Relaxed structures: SrRuO3

Shear strain was applied to SrRuO3 between [010] and [100]. The strain is the decrease of the right angle between them, in hundredths of a radian. Only the atoms relaxed in the strained cells.

SrRuO3 (Pnma), relaxed in PBEsol (VASP):
{"group": "Pnma", "cell": {"a": 5.499, "b": 7.797, "c": 5.533}, "sites": [["O", "4c", 0.0033, 0.25, 0.0625], ["O", "8d", 0.2197, 0.0326, 0.7197], ["Ru", "4a", 0, 0, 0], ["Sr", "4c", 0.0251, 0.75, 0.4958]]}

SrRuO3 (Pnma), +1.12% shear strain between [010] and [100], relaxed in PBEsol (VASP):
{"group": "P2_1/c", "cell": {"a": 7.797, "b": 5.533, "c": 5.499, "beta": 90.64}, "sites": [["O", "4e", 0.0327, 0.7225, 0.7779], ["O", "4e", 0.25, 0.0626, 0.9965], ["O", "4e", 0.4673, 0.7178, 0.7819], ["Ru", "2a", 0, 0, 0], ["Ru", "2b", 0.5, 0, 0], ["Sr", "4e", 0.2499, 0.5042, 0.0248]]}

SrRuO3 (Pnma), +2.25% shear strain between [010] and [100], relaxed in PBEsol (VASP):
{"group": "P2_1/c", "cell": {"a": 7.798, "b": 5.533, "c": 5.499, "beta": 91.29}, "sites": [["O", "4e", 0.0332, 0.7263, 0.7746], ["O", "4e", 0.25, 0.063, 0.9964], ["O", "4e", 0.4673, 0.7158, 0.7834], ["Ru", "2a", 0, 0, 0], ["Ru", "2b", 0.5, 0, 0], ["Sr", "4e", 0.2497, 0.5044, 0.0242]]}

SrRuO3 (Pnma), +3.38% shear strain between [010] and [100], relaxed in PBEsol (VASP):
{"group": "P2_1/c", "cell": {"a": 7.798, "b": 5.533, "c": 5.5, "beta": 91.94}, "sites": [["O", "4e", 0.0354, 0.7418, 0.7595], ["O", "4e", 0.25, 0.0647, 0.9949], ["O", "4e", 0.4678, 0.7153, 0.7836], ["Ru", "2a", 0, 0, 0], ["Ru", "2b", 0.5, 0, 0], ["Sr", "4e", 0.2492, 0.5047, 0.0184]]}
